Relaxed structures from a DFT study of S on O's site in SrTiO3 (Pm-3m)

They can include metastable forms and reference structures, such as a clean host or a free molecule. Learned potentials proposed many of the starting structures, and made any amorphous part.

A periodic cell (O35SSr12Ti12), relaxed in r2SCAN:
60
Lattice="3.9067 7.8133 3.9067 3.9067 3.9067 -7.8133 -3.9067 7.8133 -3.9067" pbc="T T T"
O -0.006 9.884 -9.731
O 1.96 9.765 -7.813
O 2.115 13.687 -7.814
Sr 3.942 15.637 -7.766
Sr 0.013 11.656 -7.734
Ti 1.673 5.863 -5.869
S 3.906 5.869 -5.874
O 1.76 7.819 -5.863
O 3.912 9.64 -5.881
Ti 1.924 9.731 -5.861
Ti 5.836 9.718 -5.875
O 0.003 9.823 -5.913
O 1.996 11.709 -5.868
O 5.829 11.712 -5.853
Ti 1.977 13.68 -5.896
O 3.908 13.677 -5.87
O 1.978 15.635 -5.859
O 5.828 15.639 -5.856
Ti -1.953 9.765 -5.816
Ti 5.84 13.666 -5.822
Sr 0.026 11.741 -3.958
Sr 3.872 11.707 -3.953
Sr -0.022 3.889 -3.857
O 1.768 5.853 -3.904
Sr 0.002 7.81 -3.903
O -1.74 9.768 -3.909
O 1.99 9.768 -3.911
O 5.867 9.763 -3.907
O 1.902 13.67 -3.927
O 5.673 13.668 -3.904
Sr 3.86 15.656 -3.931
Sr 3.937 7.876 -3.828
O 3.917 5.837 -2.074
Ti -1.927 5.896 -1.953
Ti 1.956 5.864 -1.995
O 1.986 7.796 -1.957
O 3.928 9.709 -1.957
O -1.736 11.731 -1.955
O 1.948 11.72 -1.95
O 5.658 11.71 -1.958
O -0.021 13.743 -1.967
Ti 1.851 13.669 -1.972
O 3.756 13.693 -1.954
O 1.934 15.644 -1.954
O 1.95 3.907 -1.949
O -0.003 5.817 -1.919
O -1.774 7.809 -1.942
O 0.151 9.731 -1.921
Ti -1.672 9.764 -1.944
Ti 2.056 9.773 -1.935
Ti 5.883 9.813 -1.936
O -0.007 1.969 -1.812
Sr -0.015 3.984 -0.088
O 1.975 5.861 -0.013
Sr 0.046 7.787 0.026
Sr 3.909 7.814 0
O 2.03 9.764 0.023
O 5.823 9.772 0.014
O 1.898 13.679 0.006
Sr 3.874 7.746 3.829

A periodic cell (O35SSr12Ti12, charge +4), relaxed in r2SCAN:
60
Lattice="3.9067 7.8133 3.9067 3.9067 3.9067 -7.8133 -3.9067 7.8133 -3.9067" pbc="T T T"
O 0.016 9.858 -9.667
O 1.705 13.687 -7.871
O 2.052 9.758 -7.793
Sr 3.919 11.73 -7.798
Sr 0.144 11.467 -7.327
O 2.182 4.126 -6.073
Ti 1.587 6.19 -6.136
O 3.884 13.721 -6.108
O 5.729 7.799 -5.899
O 2.117 7.857 -5.79
O 0.015 9.657 -5.774
Ti -2.002 9.767 -5.79
Ti 2.024 9.791 -5.797
O 3.924 9.832 -5.758
Ti 5.833 9.78 -5.802
O 2.012 11.747 -5.811
O 5.86 11.762 -5.827
Ti 1.97 13.684 -5.831
O 1.96 15.699 -5.845
O 0.032 13.683 -5.709
O -0.068 5.927 -5.58
S 3.366 5.047 -5.452
O 2.513 5.665 -4.233
Sr 3.891 11.741 -3.985
O 5.587 13.889 -3.998
Sr 3.802 15.789 -4.004
O 1.927 2.083 -3.918
Sr -0.01 3.911 -3.854
O 1.942 9.832 -3.891
O 5.979 9.784 -3.914
Sr 0.022 11.729 -3.852
O 2.144 13.711 -3.926
Sr -0.041 7.898 -3.839
Sr 3.989 7.905 -3.83
O -2.054 9.739 -3.846
O 0.084 5.861 -2.162
O 2.032 7.824 -2.093
O -0.029 13.667 -2.1
Ti -1.944 5.929 -1.973
O -1.823 7.84 -1.958
Ti 2.078 9.805 -1.977
O 3.989 9.947 -2.045
O 1.96 11.761 -1.962
Ti 1.885 13.674 -1.963
O 1.89 15.659 -2.036
O -0.025 2.005 -1.889
O 2.009 3.929 -1.898
Ti 5.92 9.739 -1.92
Ti -1.754 9.793 -1.907
O 0.037 9.846 -1.875
Ti 1.988 5.884 -1.805
Sr 0.042 15.553 -0.24
Sr 0.008 3.983 -0.086
O 2.087 9.736 -0.058
O 1.823 5.944 -0.008
Sr 3.917 7.838 0.011
Sr 0.051 11.781 0.006
O 1.791 13.746 -0.027
Ti 1.927 9.819 1.834
O 1.956 11.766 1.84

A periodic cell (O35SSr12Ti12, charge +4), relaxed in r2SCAN:
60
Lattice="3.9067 7.8133 3.9067 3.9067 3.9067 -7.8133 -3.9067 7.8133 -3.9067" pbc="T T T"
O 1.888 11.75 -9.791
O 0.002 9.724 -9.673
O 2.041 9.786 -7.8
Sr 3.914 11.702 -7.804
O 1.862 13.703 -7.807
Sr 0.119 11.334 -7.434
Ti 1.546 6.088 -6.146
O 1.867 7.832 -5.968
O 3.876 13.73 -5.971
O 5.79 11.708 -5.906
Ti 1.933 13.633 -5.861
O 2.402 4.181 -5.807
O 5.757 7.785 -5.808
Ti -2.018 9.746 -5.783
O 3.891 9.732 -5.78
Ti 2.002 9.754 -5.792
Ti 5.826 9.778 -5.8
O 1.987 11.709 -5.805
O 1.89 15.684 -5.84
O -0.025 9.718 -5.695
O 0.016 13.626 -5.741
S 3.415 5.321 -5.235
O 2.406 5.913 -4.127
Sr 3.835 11.714 -3.986
O 5.677 13.655 -3.976
Sr 3.8 15.688 -4.011
O 1.947 1.991 -3.88
Sr -0.052 7.854 -3.87
O 1.996 9.722 -3.894
O 5.909 9.871 -3.866
Sr -0.015 11.715 -3.871
O 2.051 13.709 -3.895
Sr -0.035 3.875 -3.812
Sr 4.004 7.976 -3.777
O -2.122 9.795 -3.825
O 0.048 5.917 -2.13
O -1.917 3.908 -1.958
O 1.929 3.919 -1.979
Ti -1.946 5.89 -1.974
O 2.065 7.814 -1.989
O 0.012 9.724 -1.957
Ti 2.055 9.8 -1.957
O 3.974 9.99 -1.97
O 1.838 11.71 -2
O -0.062 13.677 -2.032
Ti 1.851 13.651 -1.966
Ti 5.921 9.702 -1.89
Ti -1.773 9.774 -1.909
O 1.939 15.615 -1.935
Ti 1.989 5.866 -1.822
O 3.806 13.531 -1.727
Sr -0.005 3.966 -0.057
Sr 0.021 15.555 -0.142
O 1.846 5.842 -0.005
Sr 3.908 7.817 0.037
O 1.991 9.776 -0.041
Sr 0.021 11.738 0.02
O 1.804 13.663 0.004
Ti 1.909 9.781 1.854
O 3.867 9.726 1.978

A periodic cell (O35SSr12Ti12, charge +3, net moment 1 μB), relaxed in HSE06:
60
Lattice="3.9067 7.8133 3.9067 3.9067 3.9067 -7.8133 -3.9067 7.8133 -3.9067" pbc="T T T"
O 0.009 9.696 -9.7
O 0.987 12.348 -9.722
O 1.996 9.874 -7.859
O 2.148 13.747 -7.846
Sr 3.953 15.692 -7.706
Sr -0.117 11.544 -7.604
O 1.972 3.9 -5.861
Ti 1.65 5.805 -5.923
O 1.978 7.739 -5.904
O 3.978 9.597 -5.882
Ti 1.95 9.745 -5.871
O 0.068 9.766 -5.856
O 2.085 11.704 -5.871
O 5.759 11.718 -5.857
O 0.054 13.565 -5.946
Ti 5.813 13.601 -5.87
Ti 1.958 13.69 -5.927
S 3.995 5.834 -5.804
O -1.873 7.834 -5.85
Ti -2.023 9.728 -5.817
O 3.944 13.781 -5.844
O 1.887 15.632 -5.835
Sr 0.065 11.794 -4.053
Sr 0.045 7.804 -3.995
Sr 3.853 11.692 -3.959
O 1.927 1.961 -3.874
O 1.923 5.853 -3.936
O 5.893 9.748 -3.905
O 2.014 9.771 -3.914
O 5.769 13.639 -3.898
O 1.954 13.657 -3.9
Sr 3.815 15.627 -3.911
O -2.034 5.995 -3.832
Sr 3.932 7.955 -3.779
O -1.831 9.805 -3.847
O -1.827 3.926 -1.962
Ti -1.945 5.698 -1.963
Ti 1.965 5.921 -2.001
O -0.024 6.058 -1.977
O 2.173 7.789 -1.952
O 0.131 9.373 -1.965
O 3.918 9.865 -1.955
Ti -1.52 10.003 -1.958
O -1.517 11.784 -1.974
Ti 1.827 13.674 -1.999
O 0.002 13.869 -1.997
O 0.005 1.888 -1.852
O 1.889 3.912 -1.941
Ti 2.054 9.797 -1.946
Ti 5.907 9.788 -1.945
O 1.782 11.709 -1.903
O 3.786 13.578 -1.897
Sr 0.027 4.024 -0.128
O 1.965 5.863 -0.017
Sr 3.937 7.826 -0.036
O 2.001 9.759 0.025
Sr 3.938 11.664 0.02
Sr 0.055 7.777 0.053
Ti 1.93 5.873 1.907
Sr 3.794 7.699 3.754

A periodic cell (O35SSr12Ti12, charge +1, net moment 1 μB), relaxed in HSE06:
60
Lattice="3.9067 7.8133 3.9067 3.9067 3.9067 -7.8133 -3.9067 7.8133 -3.9067" pbc="T T T"
O -0.022 9.769 -9.721
O 1.979 11.707 -9.73
O 1.974 9.762 -7.812
Sr 0.024 11.681 -7.76
O 2.088 13.708 -7.825
Sr 3.949 15.7 -7.713
Ti 1.625 5.849 -5.923
S 3.909 6.048 -5.885
O -1.853 7.827 -5.86
O 1.627 7.828 -5.892
O 3.933 9.562 -5.875
Ti 1.918 9.704 -5.861
Ti 5.834 9.746 -5.864
O 2.072 11.727 -5.88
O 5.74 11.705 -5.858
O 0.025 13.572 -5.917
Ti 1.984 13.667 -5.864
Ti 5.841 13.697 -5.856
O 3.904 13.77 -5.878
Ti -1.971 9.807 -5.845
O -0.017 9.922 -5.842
O 1.878 15.647 -5.841
O 1.989 5.877 -3.979
Sr 3.869 11.693 -3.975
Sr 0.033 11.769 -3.975
Sr 3.852 15.687 -3.97
O 1.918 1.971 -3.884
Sr -0.021 3.909 -3.852
Sr -0.015 7.827 -3.907
O 1.999 9.769 -3.924
O 5.874 9.759 -3.913
O 1.955 13.669 -3.909
O 5.68 13.662 -3.899
Sr 3.944 7.942 -3.758
O -1.933 9.782 -3.848
O -1.897 3.9 -1.961
O 1.864 3.903 -1.971
O 0.019 5.919 -2.022
Ti 2.005 5.919 -1.975
Ti -1.935 5.958 -1.967
O 2.108 7.778 -1.954
O 0.132 9.54 -1.977
O 3.9 9.856 -1.962
O 5.817 11.715 -1.978
Ti 1.835 13.73 -1.964
O -0.005 13.863 -1.987
Ti -1.622 9.833 -1.89
Ti 2.037 9.843 -1.937
Ti 5.885 9.822 -1.934
O -1.587 11.731 -1.94
O 1.785 11.703 -1.946
O 3.767 13.511 -1.867
Sr -0.011 4.059 -0.176
O 1.952 5.844 -0.028
Sr 0.037 7.787 0.034
Sr 3.906 7.852 0.003
O 1.989 9.76 0.006
O 1.857 13.702 0.008
O 3.888 9.69 2.037
Sr 3.863 7.783 3.861

A periodic cell (O35SSr12Ti12, charge +1, net moment 1 μB), relaxed in HSE06:
60
Lattice="3.9067 7.8133 3.9067 3.9067 3.9067 -7.8133 -3.9067 7.8133 -3.9067" pbc="T T T"
O 1.943 7.81 -9.751
O -0.019 9.856 -9.639
O 2.041 9.772 -7.807
O 1.927 13.695 -7.809
Sr 3.943 15.653 -7.757
Sr 0.029 11.68 -7.742
S 3.891 5.924 -5.986
O 3.913 13.693 -6.013
Ti 1.607 5.822 -5.931
O 1.708 7.826 -5.884
Ti 1.907 9.688 -5.881
Ti 5.833 9.721 -5.87
Ti -1.976 9.763 -5.85
O -0.021 9.854 -5.927
O 2.016 11.722 -5.857
Ti 1.988 13.653 -5.88
Ti 5.842 13.682 -5.873
O -1.938 7.837 -5.844
O 3.92 9.617 -5.793
O 5.81 11.702 -5.846
O 0.028 13.637 -5.782
O 1.963 15.641 -5.836
O -0.144 5.839 -5.578
O 2.12 5.865 -3.974
Sr 3.869 11.644 -3.991
Sr 0.029 11.74 -3.973
Sr 3.86 15.693 -3.961
Sr 0.006 7.824 -3.899
O 5.956 9.749 -3.908
O 1.893 9.764 -3.904
O 2.088 13.671 -3.893
O 5.533 13.658 -3.893
Sr 3.951 7.86 -3.814
O -1.789 9.776 -3.841
O 0.029 5.841 -2.11
O 3.919 9.744 -2.051
O -0.001 13.766 -2.088
O 1.929 3.914 -1.956
Ti -1.937 5.934 -1.993
Ti 1.993 5.875 -1.973
O 2.018 7.789 -1.965
Ti 2.065 9.779 -1.959
O 5.682 11.705 -1.969
Ti 1.852 13.666 -1.993
O -1.812 7.8 -1.916
Ti -1.64 9.796 -1.899
Ti 5.887 9.797 -1.949
O -1.689 11.734 -1.933
O 1.911 11.715 -1.948
O 0.14 9.678 -1.78
O -0.018 1.947 -1.745
Sr -0.016 4.058 -0.165
O 1.868 5.855 -0.02
Sr 0.038 7.768 0.039
Sr 3.915 7.815 -0.016
O 2.131 9.752 0.023
O 5.738 9.774 0.029
Sr 3.888 11.689 0.046
O 1.755 13.684 0.031
Sr 3.863 7.709 3.79

A periodic cell (O35SSr12Ti12, charge +3, net moment 1 μB), relaxed in DD-RSH-CAM:
60
Lattice="3.9067 7.8133 3.9067 3.9067 3.9067 -7.8133 -3.9067 7.8133 -3.9067" pbc="T T T"
O 0.011 9.7 -9.701
O 0.979 12.389 -9.723
O 1.994 9.855 -7.861
O 2.156 13.76 -7.85
Sr 3.954 15.7 -7.708
Sr -0.108 11.534 -7.604
O 0.054 13.582 -5.953
O 1.95 3.902 -5.852
Ti 1.636 5.802 -5.922
O 1.97 7.73 -5.904
O 3.98 9.611 -5.888
Ti 1.952 9.741 -5.87
O 0.072 9.765 -5.859
O 2.071 11.702 -5.876
O 5.777 11.717 -5.863
Ti 5.817 13.599 -5.863
Ti 1.964 13.687 -5.934
S 3.985 5.849 -5.796
O -1.894 7.832 -5.844
Ti -2.018 9.725 -5.812
O 3.944 13.76 -5.85
O 1.909 15.63 -5.838
Sr 0.071 11.804 -4.063
Sr 0.05 7.81 -3.99
Sr 3.846 11.683 -3.966
O 1.932 1.953 -3.871
O 1.907 5.852 -3.938
O 2.021 9.77 -3.919
O 5.892 9.754 -3.905
O 5.755 13.623 -3.894
O 1.949 13.664 -3.901
Sr 3.807 15.629 -3.905
O -2.034 5.974 -3.823
Sr 3.932 7.976 -3.765
O -1.819 9.817 -3.842
O -1.846 3.909 -1.952
Ti -1.947 5.672 -1.96
Ti 1.971 5.918 -2.006
O -0.032 6.03 -1.97
O 2.152 7.788 -1.959
O 0.129 9.422 -1.959
Ti -1.522 10.024 -1.962
O -1.528 11.79 -1.976
Ti 1.837 13.672 -1.997
O 0.008 13.854 -1.991
O 1.903 3.91 -1.945
Ti 2.056 9.792 -1.941
O 3.922 9.843 -1.948
Ti 5.907 9.794 -1.947
O 1.802 11.705 -1.91
O 3.781 13.59 -1.906
O 0.01 1.889 -1.844
Sr 0.039 4.036 -0.137
O 1.968 5.868 -0.021
Sr 0.059 7.774 0.049
Sr 3.934 7.821 -0.043
O 2.003 9.757 0.027
Sr 3.941 11.656 0.023
Ti 1.94 5.876 1.904
Sr 3.798 7.684 3.76

A periodic cell (O35SSr12Ti12, charge +1, net moment 1 μB), relaxed in DD-RSH-CAM:
60
Lattice="3.9067 7.8133 3.9067 3.9067 3.9067 -7.8133 -3.9067 7.8133 -3.9067" pbc="T T T"
O -0.016 9.8 -9.724
O 1.973 9.766 -7.814
O 2.104 13.698 -7.821
Sr 0.03 11.661 -7.741
Sr 3.944 15.699 -7.72
Ti 1.616 5.85 -5.933
S 3.899 6.002 -5.858
O -1.898 7.834 -5.855
O 1.648 7.826 -5.898
O 3.925 9.588 -5.878
Ti 1.915 9.701 -5.861
Ti 5.834 9.748 -5.861
O 2.044 11.723 -5.876
O 5.766 11.706 -5.864
O 0.027 13.593 -5.924
Ti 1.99 13.671 -5.867
O 3.906 13.745 -5.874
Ti 5.835 13.7 -5.859
Ti -1.974 9.808 -5.843
O -0.02 9.898 -5.841
O 1.909 15.645 -5.847
O 1.972 5.871 -3.984
Sr 3.866 11.693 -3.981
Sr 0.036 11.768 -3.971
Sr 3.85 15.692 -3.969
O 1.924 1.971 -3.884
Sr -0.026 3.909 -3.858
Sr -0.01 7.832 -3.908
O 2.008 9.764 -3.927
O 5.869 9.763 -3.912
O 1.942 13.676 -3.91
O 5.678 13.662 -3.905
Sr 3.949 7.942 -3.758
O -1.917 9.779 -3.847
O -1.921 3.904 -1.955
O 1.889 3.906 -1.969
O 0.025 5.888 -2.022
Ti 2.007 5.916 -1.963
Ti -1.929 5.961 -1.968
O 2.081 7.781 -1.957
O 0.144 9.589 -1.98
O 3.91 9.812 -1.955
O 1.831 11.71 -1.952
O 5.758 11.713 -1.979
Ti 1.834 13.727 -1.966
O -0.016 13.828 -1.984
O -0.021 1.906 -1.868
O -1.875 7.803 -1.921
Ti -1.619 9.834 -1.893
Ti 2.042 9.841 -1.935
Ti 5.883 9.827 -1.935
O -1.618 11.733 -1.939
O 3.753 13.566 -1.873
Sr -0.011 4.054 -0.164
O 1.955 5.844 -0.029
Sr 0.04 7.791 0.038
Sr 3.907 7.85 0.005
O 1.995 9.765 0.005
O 1.858 13.698 0.012
Sr 3.862 7.771 3.845

A periodic cell (O35SSr12Ti12, charge +1, net moment 1 μB), relaxed in DD-RSH-CAM:
60
Lattice="3.9067 7.8133 3.9067 3.9067 3.9067 -7.8133 -3.9067 7.8133 -3.9067" pbc="T T T"
O -0.025 9.872 -9.692
O 2.004 9.778 -7.805
O 2.096 13.702 -7.798
Sr 3.942 15.667 -7.765
Sr 0.033 11.608 -7.685
Ti 1.61 5.802 -5.995
O 1.732 7.831 -5.923
Ti 1.919 9.664 -5.894
O -0.001 9.831 -5.858
O 1.995 11.736 -5.858
O 5.826 11.701 -5.858
O 0.018 13.651 -5.883
Ti 1.996 13.653 -5.919
O 3.912 13.687 -5.889
O -1.969 7.847 -5.847
O 3.934 9.64 -5.848
Ti 5.84 9.735 -5.848
Ti -1.974 9.765 -5.845
O 5.844 15.619 -5.844
O 1.967 15.651 -5.838
O -0.151 5.882 -5.685
S 3.852 5.882 -5.738
O 1.997 5.852 -3.99
Sr 0.048 11.727 -3.974
Sr 3.858 11.656 -4.026
Sr 3.853 15.674 -3.987
O 1.91 1.98 -3.876
Sr 0.007 7.821 -3.922
O 5.888 9.749 -3.902
O -1.855 9.768 -3.856
O 1.99 9.753 -3.904
O 1.98 13.681 -3.885
O 5.644 13.651 -3.911
Sr 3.957 7.912 -3.762
O 0.038 5.819 -2.062
Ti -1.921 5.936 -2.002
O 1.994 7.779 -1.951
Ti 2.051 9.786 -1.973
O -1.728 11.728 -1.952
O 5.623 11.7 -2.011
O -0.007 13.747 -1.993
Ti 1.853 13.672 -2.006
O 1.952 3.909 -1.936
Ti 1.997 5.872 -1.894
O -1.795 7.798 -1.93
O 0.128 9.701 -1.926
O 3.907 9.719 -1.945
Ti -1.657 9.806 -1.95
Ti 5.886 9.806 -1.942
O 1.929 11.713 -1.95
O -0.015 1.959 -1.828
Sr -0.021 3.985 -0.108
O 1.938 5.851 -0.017
Sr 0.031 7.788 0.02
Sr 3.925 7.829 -0.006
O 2.022 9.762 0.022
Sr 3.884 11.698 0.035
O 1.825 13.68 0.038
Ti 1.927 9.784 1.913
Sr 3.884 7.755 3.82

A periodic cell (O35SSr12Ti12, charge +4), relaxed in HSE06:
60
Lattice="3.9067 7.8133 3.9067 3.9067 3.9067 -7.8133 -3.9067 7.8133 -3.9067" pbc="T T T"
O -0.01 9.718 -9.655
O 0.903 12.346 -9.7
O 2.034 9.845 -7.864
O 2.02 13.762 -7.823
Sr 3.904 11.686 -7.728
Sr 3.936 15.689 -7.709
Sr 0.012 11.497 -7.53
Ti 1.598 5.823 -6.103
O 3.917 13.737 -5.985
O 1.879 7.738 -5.938
O -1.913 7.849 -5.852
O 2.05 11.684 -5.868
Ti 1.964 13.698 -5.885
S 3.896 5.807 -5.762
O 3.956 9.585 -5.827
Ti -2.022 9.724 -5.779
Ti 1.953 9.71 -5.848
O 0.024 9.757 -5.824
Ti 5.84 9.775 -5.774
O 5.764 11.699 -5.843
O 0.039 13.572 -5.774
O 1.909 15.625 -5.798
O -0.094 5.791 -5.524
O 2.973 5.817 -4.499
Sr 0.003 7.854 -3.97
Sr 3.816 11.646 -3.968
Sr 0.112 11.747 -3.966
O 5.542 13.665 -3.976
O 1.897 1.978 -3.872
O 5.93 9.734 -3.91
O 1.965 9.769 -3.918
O 2.089 13.638 -3.853
Sr 3.792 15.67 -3.93
O -2.123 6.017 -3.822
O -1.912 9.851 -3.838
Sr 4.02 7.965 -3.738
O 1.873 3.974 -2.053
O -0.007 6.002 -2.084
O 2.107 7.731 -2.11
O -1.873 3.908 -2.003
Ti -1.93 5.693 -1.982
Ti 2.044 9.745 -1.967
O 3.903 9.81 -1.976
O 5.788 11.724 -2.018
O -1.574 11.783 -1.966
Ti 1.853 13.653 -1.97
O 0.008 13.829 -2.049
O 0.077 9.407 -1.919
Ti 5.925 9.829 -1.866
Ti -1.603 9.995 -1.905
O 1.811 11.688 -1.885
O -0.031 1.914 -1.822
Ti 1.989 5.88 -1.77
Sr -0.007 3.978 -0.099
O 1.873 5.875 -0.003
Sr 3.967 7.825 -0.014
O 2.033 9.675 -0.011
Sr 3.893 11.608 0.014
Ti 1.886 9.676 1.87
Sr 3.817 7.713 3.758

A periodic cell (O35SSr12Ti12, charge +3, atomic moments summing to 0.7 μB), relaxed in HSE06:
60
Lattice="3.9067 7.8133 3.9067 3.9067 3.9067 -7.8133 -3.9067 7.8133 -3.9067" pbc="T T T"
O 0.011 9.691 -9.701
O 0.98 12.337 -9.724
O 1.999 9.873 -7.859
O 2.145 13.748 -7.844
Sr 3.958 15.695 -7.705
Sr -0.113 11.546 -7.607
O 1.976 3.898 -5.863
Ti 1.656 5.805 -5.919
O 1.986 7.74 -5.904
O -1.875 7.832 -5.851
O 3.974 9.603 -5.879
Ti 1.953 9.744 -5.87
O 0.063 9.764 -5.856
O 2.085 11.7 -5.872
O 5.755 11.718 -5.855
O 0.052 13.564 -5.942
Ti 5.818 13.604 -5.871
Ti 1.96 13.686 -5.918
S 3.997 5.818 -5.806
Ti -2.015 9.73 -5.819
O 3.943 13.786 -5.841
O 1.886 15.632 -5.835
Sr 0.068 11.795 -4.053
Sr 0.046 7.804 -4.001
Sr 3.852 11.698 -3.953
O 1.925 1.962 -3.875
O 1.93 5.856 -3.934
O 5.89 9.748 -3.907
O 2.012 9.771 -3.913
O 5.776 13.644 -3.901
O 1.954 13.659 -3.9
Sr 3.819 15.626 -3.906
O -2.032 5.999 -3.838
Sr 3.93 7.949 -3.781
O -1.835 9.802 -3.848
O -1.824 3.928 -1.962
Ti -1.947 5.708 -1.965
Ti 1.966 5.919 -1.995
O -0.024 6.064 -1.982
O 2.175 7.793 -1.951
O 0.129 9.367 -1.969
O 3.92 9.871 -1.956
Ti -1.531 9.994 -1.956
O -1.519 11.784 -1.973
Ti 1.826 13.672 -1.994
O -0.004 13.87 -2.003
O 0.006 1.887 -1.86
O 1.888 3.912 -1.946
Ti 2.052 9.795 -1.947
Ti 5.903 9.784 -1.945
O 1.774 11.71 -1.903
O 3.784 13.577 -1.896
Sr 0.03 4.015 -0.123
O 1.959 5.863 -0.016
Sr 3.937 7.826 -0.034
O 2.002 9.762 0.024
Sr 3.934 11.67 0.017
Sr 0.053 7.783 0.052
Ti 1.934 5.875 1.911
Sr 3.795 7.702 3.756

A periodic cell (O35SSr12Ti12, charge +2), relaxed in HSE06:
60
Lattice="3.9067 7.8133 3.9067 3.9067 3.9067 -7.8133 -3.9067 7.8133 -3.9067" pbc="T T T"
O 1.095 12.295 -9.741
O 1.979 9.847 -7.842
Sr 3.946 11.692 -7.754
O 2.176 13.78 -7.82
Sr -0.111 11.587 -7.672
Sr 3.957 15.693 -7.727
O 0.034 13.559 -5.981
Ti 1.955 13.695 -5.953
O 1.971 3.902 -5.866
Ti 1.678 5.807 -5.899
O 1.977 7.735 -5.872
O -1.863 7.84 -5.857
O 3.965 9.609 -5.87
O 0.062 9.786 -5.907
Ti 1.939 9.753 -5.872
O 2.087 11.709 -5.877
O 3.933 13.807 -5.856
S 4.012 5.82 -5.812
Ti -2.001 9.74 -5.82
O 5.74 11.73 -5.842
Ti 5.807 13.61 -5.836
O 1.86 15.639 -5.816
O 3.905 17.491 -5.795
Sr 0.057 11.804 -4.065
Sr 0.032 7.807 -3.991
O 1.905 1.977 -3.881
O 1.778 5.84 -3.888
O 5.893 9.745 -3.898
O -1.713 9.823 -3.898
O 1.979 9.784 -3.917
Sr 3.846 11.698 -3.943
O 1.936 13.66 -3.903
O 5.706 13.662 -3.914
Sr 3.823 15.623 -3.901
O -2.022 5.99 -3.843
Sr 3.925 7.923 -3.806
O -1.811 3.938 -1.968
Ti -1.945 5.722 -1.956
Ti 1.931 5.911 -2.024
O 2.186 7.799 -1.96
O 3.91 9.889 -1.967
Ti -1.546 9.981 -1.995
O -1.539 11.787 -1.985
Ti 1.83 13.67 -2.001
O -0.006 13.888 -1.989
O 1.862 3.929 -1.937
O -0.062 6.124 -1.928
O 0.128 9.361 -1.931
Ti 2.04 9.778 -1.94
Ti 5.888 9.775 -1.948
O 1.764 11.716 -1.906
O 3.789 13.569 -1.925
O 0.009 1.885 -1.815
Sr 0.024 3.986 -0.095
O 1.963 5.881 -0.002
Sr 3.926 7.827 -0.025
O 2.018 9.76 0.023
Sr 3.92 11.67 0.015
Ti 1.931 5.876 1.907
Sr 3.81 7.726 3.799

A periodic cell (O35SSr12Ti12, charge +1, atomic moments summing to 0.8 μB), relaxed in HSE06:
60
Lattice="3.9067 7.8133 3.9067 3.9067 3.9067 -7.8133 -3.9067 7.8133 -3.9067" pbc="T T T"
O -0.012 9.751 -9.724
O 1.956 11.715 -9.732
O 1.977 9.76 -7.814
Sr 0.018 11.683 -7.773
O 2.073 13.708 -7.817
Sr 3.949 15.689 -7.718
Ti 1.632 5.849 -5.923
S 3.907 6.066 -5.886
O -1.836 7.83 -5.864
O 1.611 7.827 -5.891
O 3.921 9.554 -5.871
Ti 1.917 9.708 -5.861
Ti 5.834 9.745 -5.862
Ti -1.965 9.803 -5.85
O 2.079 11.721 -5.882
O 5.727 11.709 -5.855
O 0.026 13.561 -5.912
Ti 1.983 13.664 -5.86
Ti 5.842 13.69 -5.86
O 3.905 13.782 -5.879
O -0.019 9.931 -5.844
O 1.865 15.647 -5.835
O 1.984 5.883 -3.971
Sr 3.869 11.699 -3.971
Sr 0.031 11.764 -3.973
Sr 3.851 15.681 -3.969
Sr -0.02 3.905 -3.858
Sr -0.016 7.821 -3.908
O -1.927 9.781 -3.856
O 1.992 9.77 -3.922
O 5.872 9.754 -3.911
Sr 7.775 11.691 -3.941
O 1.947 13.665 -3.906
O 5.691 13.665 -3.907
Sr 3.943 7.941 -3.756
O -1.878 3.908 -1.968
O 1.855 3.912 -1.972
Ti -1.935 5.948 -1.969
O 0.023 5.938 -2.02
Ti 2.005 5.917 -1.972
O 2.126 7.791 -1.95
O 0.133 9.521 -1.971
O 3.909 9.881 -1.964
O 5.849 11.717 -1.978
Ti 1.831 13.722 -1.96
O -0.018 13.878 -1.988
Ti -1.633 9.824 -1.89
Ti 2.036 9.839 -1.939
Ti 5.888 9.817 -1.935
O -1.58 11.739 -1.94
O 1.759 11.709 -1.942
O 3.762 13.484 -1.871
Sr -0.005 4.059 -0.176
O 1.952 5.851 -0.022
Sr 0.038 7.789 0.035
Sr 3.908 7.849 0.007
O 2 9.76 0.004
O 5.82 9.786 0.018
O 1.864 13.705 0.005
O 3.893 9.684 2.032

A periodic cell (O35SSr12Ti12), relaxed in HSE06:
60
Lattice="3.9067 7.8133 3.9067 3.9067 3.9067 -7.8133 -3.9067 7.8133 -3.9067" pbc="T T T"
O 1.93 11.719 -9.747
O 1.976 9.746 -7.811
Sr 0.011 11.711 -7.825
Sr 3.941 11.7 -7.776
O 2.106 13.714 -7.815
Sr 3.949 15.68 -7.736
O 0.011 13.552 -5.973
Ti 1.663 5.85 -5.871
S 3.904 6.082 -5.893
O -1.814 7.83 -5.882
O 1.605 7.823 -5.856
O 3.921 9.562 -5.867
Ti 1.896 9.715 -5.869
Ti 5.835 9.751 -5.87
O 0.005 9.96 -5.946
O 2.093 11.726 -5.882
Ti 1.985 13.666 -5.907
O 3.906 13.798 -5.875
Ti -1.942 9.792 -5.815
O 5.723 11.719 -5.847
Ti 5.845 13.687 -5.814
O 1.849 15.646 -5.833
O 3.894 17.544 -5.823
Sr 3.872 11.702 -3.957
Sr 0.037 11.771 -4.002
Sr 3.853 15.67 -3.956
Sr -0.022 3.895 -3.856
O 1.784 5.842 -3.904
Sr -0.014 7.809 -3.88
O 5.872 9.744 -3.912
O -1.725 9.759 -3.916
O 1.953 9.783 -3.923
Sr 7.784 11.702 -3.908
O 1.913 13.665 -3.918
O 5.663 13.678 -3.909
Sr 3.937 7.925 -3.781
O -1.869 3.91 -1.971
Ti -1.922 5.943 -1.957
Ti 1.984 5.905 -2.004
O 2.13 7.798 -1.964
O 3.903 9.894 -1.984
O -1.569 11.74 -1.968
O 5.863 11.718 -1.975
Ti 1.841 13.712 -1.976
O -0.014 13.892 -1.96
O 1.846 3.914 -1.942
O -0.001 5.966 -1.925
O 0.131 9.515 -1.909
Ti -1.66 9.839 -1.944
Ti 2.022 9.829 -1.924
Ti 5.883 9.805 -1.926
O 1.746 11.712 -1.939
O 3.762 13.471 -1.941
O 0.002 1.861 -1.821
Sr -0.002 4.043 -0.153
O 1.977 5.869 -0.005
Sr 3.909 7.845 0.014
O 2.026 9.755 0.013
O 5.801 9.792 0.006
O 1.908 13.701 0.004
